Computed properties of Pb4SiC3 (P-6m2)

This crystal was modelled from Ge4SiC3 (P-6m2; itself made from C by substitution) by replacing Ge by Pb.

How was it computed?
VASP relaxed the cell in r2SCAN+rVV10, with PBE PAW potentials (C, Si, Pb_d), a 520 eV cutoff, Gaussian smearing of 0.1 eV. A copy was also relaxed with rev-vdW-DF2 (VASP).

Computing times, on virtual CPUs of a shared Intel Xeon server
Method | k-points | One run
r2SCAN+rVV10 (VASP) | 10×10×2 | 5.1 min on 2 CPUs
rev-vdW-DF2 (VASP) | 10×10×2 | 2.7 min on 1 CPU
r2SCAN (VASP) | 10×10×2 | 4.6 min on 1 CPU
HSE06 (VASP) | 5×5×1 | 4.2 min on 8 CPUs
One run is the wall time to compute the 8-atom cell from scratch, at fixed geometry with those k-points, plus any analysis of its bands, orbitals and charges, which differs between methods.

The cell's proportions changed by 38% as it relaxed. A machine-learned potential finds that this structure, once disturbed, distorts and gains at least 690 meV per atom. The formation energy's elemental references include diamond-cubic C. The density of states is a broadened average over interpolated bands, and can be 20% or more from the value at the Fermi level itself.

Where are the atoms?
The crystal is hexagonal (P-6m2). Its primitive cell in POSCAR format:
Pb4SiC3
1.0
4.0714 0 0
-2.0357 3.526 0
0 0 12.7632
C Si Pb
3 1 4
Direct
0 0 0.3069
0 0 0.6931
0.3333 0.6667 0.5
0 0 0
0.3333 0.6667 0
0.6667 0.3333 0.2629
0 0 0.5
0.6667 0.3333 0.7371

What does the calculation predict?
Formation energy (eV/atom): r2SCAN+rVV10 gives 1.780, rev-vdW-DF2 gives 1.787
Volume per atom (Å³): r2SCAN+rVV10 gives 22.90, rev-vdW-DF2 gives 22.76
Density of states at E_F (states/eV per atom): r2SCAN+rVV10 gives 0.41, rev-vdW-DF2 gives 0.57

It has no band gap in r2SCAN+rVV10, and the states at the Fermi level are mainly C p and Pb p.

What is known of its stability?
In r2SCAN+rVV10 it is unstable against its elements.